Crystal record: La2AuGe (Amm2)

This crystal was derived from La2RhGe (Amm2) by replacing Rh by Au.

How was it computed?
The geometry is from PBEsol (our DFT code, 420 eV cutoff) under symmetry constraints. Values from the hybrid HSE06 (our DFT code) follow a separate relaxation.

Computing times, on virtual CPUs of a shared AMD EPYC server
Method | k-points | One run
PBEsol (our DFT code) | 9×9×9 | 46 s on 1 CPU
r2SCAN (our DFT code) | 9×9×9 | 85 s on 1 CPU
rMS-RPBEl (VASP) | 9×9×9 | not given
HSE06 (our DFT code) | 7×7×7 | 55 s on 4 CPUs
HISS (our DFT code) | 7×7×7 | 64 s on 4 CPUs
One run is the wall time to compute the 4-atom cell from scratch, at fixed geometry with those k-points, plus any analysis of its bands, orbitals and charges, which differs between methods.

The plasma energy is the unscreened one, from the bands' slopes on the Fermi surface, which was sampled on a fine grid of its own, and not on the k-mesh. It is not the plasmon's energy, which is shifted by transitions between bands. Among metals that have been measured, Drude fits to optical data mostly come within 10% of such values for simple and noble metals. They are up to about 40% lower for transition metals and their compounds, and lower still for strongly correlated ones. The mean over directions is a root mean square. Spin-orbit coupling can matter with Au: in tests on metals with 5d elements, it lowered the plasma energy by 5% typically and 17% at most. The resistivity is only the part that phonons cause in a perfect, ordered crystal, by the Boltzmann equation with harmonic phonons and no thermal expansion. In tests, half of 74 compounds measured 1.1 to 2 times r2SCAN's value, or 1.2 to 2.1 times PBEsol's, in part from their defects. A quarter measured more, carbides often several times as much, and a few about a third less than was computed. Spin-orbit coupling is left out, and can matter with Au: in tests with Ta, W, Re, Ir and Pt, leaving it out put the resistivity 4 to 36% low. With a mean free path under about 3 nm a real metal's resistivity begins to saturate. That is left out, and may be why PBEsol puts titanium's and vanadium's about 25% high. Vanadium's is 60% high in r2SCAN, which makes its coupling too strong. The mean over directions is the inverse of the mean conductivity, and is near a polycrystal's value. HSE06 tends to make a metal's bands too wide and its moments too large, so a GGA is often nearer to measurement.

Where are the atoms?
The crystal is orthorhombic (Amm2). Its primitive cell in extended XYZ format, in Å:
4
Lattice="4.4339 0 0 0 2.1414 5.5993 0 -2.1414 5.5993" pbc="T T T"
Ge 2.217 0 4.899
Au 0 0 3.124
La 0 0 11.136
La 2.217 0 8.051

What does the calculation predict?
Property | PBEsol | HSE06
Formation energy (eV/atom) | −0.810 | −0.890
Volume per atom (Å³) | 26.58 | 27.89
Resistivity from phonons at 300 K (mean over directions), in μΩ cm | 121 | n/a
Drude plasma energy (mean over directions), in eV | 2.70 | n/a

It has no band gap in PBEsol. It has none in HSE06 or HISS either.

What is known of its stability?
At 0 K, PBEsol finds no imaginary vibration in a supercell of 108 atoms.